Tetragonal MgZr2Rh3 from first principles

MgZr2Rh3 was built from MgTi2Rh3 (P4/mmm) by replacing Ti by Zr.

The geometry is from r2SCAN (our DFT code, 500 eV cutoff) under symmetry constraints. Values from PBEsol (our DFT code) follow a separate relaxation.

Computing times, on virtual CPUs of a shared Intel Xeon server
Method | k-points | One run
r2SCAN (our DFT code) | 11×11×4 | 2 min on 1 CPU
PBEsol (our DFT code) | 11×11×4 | 2.1 min on 1 CPU
OFR2 (VASP) | 11×11×4 | not given
rSCAN (VASP) | 11×11×4 | not given
HSE06 (our DFT code) | 9×9×3 | 1.7 min on 4 CPUs
One run is the wall time to compute the 6-atom cell from scratch, at fixed geometry with those k-points, plus any analysis of its bands, orbitals and charges, which differs between methods.

The plasma energy is the unscreened one, from the bands' slopes on the Fermi surface, which was sampled on a fine grid of its own, and not on the k-mesh. It is not the plasmon's energy, which is shifted by transitions between bands. Among metals that have been measured, Drude fits to optical data mostly come within 10% of such values for simple and noble metals. They are up to about 40% lower for transition metals and their compounds, and lower still for strongly correlated ones. The mean over directions is a root mean square, and can be far from the value in any one direction: here the values in the basal plane and along c differ by a factor of up to 1.8. The resistivity is only the part that phonons cause in a perfect, ordered crystal, by the Boltzmann equation with harmonic phonons and no thermal expansion. In tests, half of 74 compounds measured 1.1 to 2 times r2SCAN's value, or 1.2 to 2.1 times PBEsol's, in part from their defects. A quarter measured more, carbides often several times as much, and a few about a third less than was computed. The mean over directions is the inverse of the mean conductivity, and is near a polycrystal's value.

{"space_group": "P4/mmm (No. 123)", "abc_angstrom": [3.29, 3.29, 9.374], "angles": [90, 90, 90], "sites": [["Mg", "1a", 0, 0, 0], ["Zr", "2g", 0, 0, 0.324], ["Rh", "1d", 0.5, 0.5, 0.5], ["Rh", "2h", 0.5, 0.5, 0.1694]]}

Method | Formation energy (eV/atom) | Volume per atom (Å³) | Resistivity from phonons at 300 K (mean over directions), in μΩ cm | Drude plasma energy (mean over directions), in eV
r2SCAN | −0.815 | 16.91 | n/a | 4.15
PBEsol | −0.746 | 16.56 | 29.2 | 4.09

It has no band gap in r2SCAN, and the states at the Fermi level are mainly Rh d and Zr d. It has none in HSE06 either.

At 0 K, PBEsol finds no imaginary vibration in a supercell of 192 atoms, though the machine-learned potential PET-OMat-S finds almost no stiffness against one strain.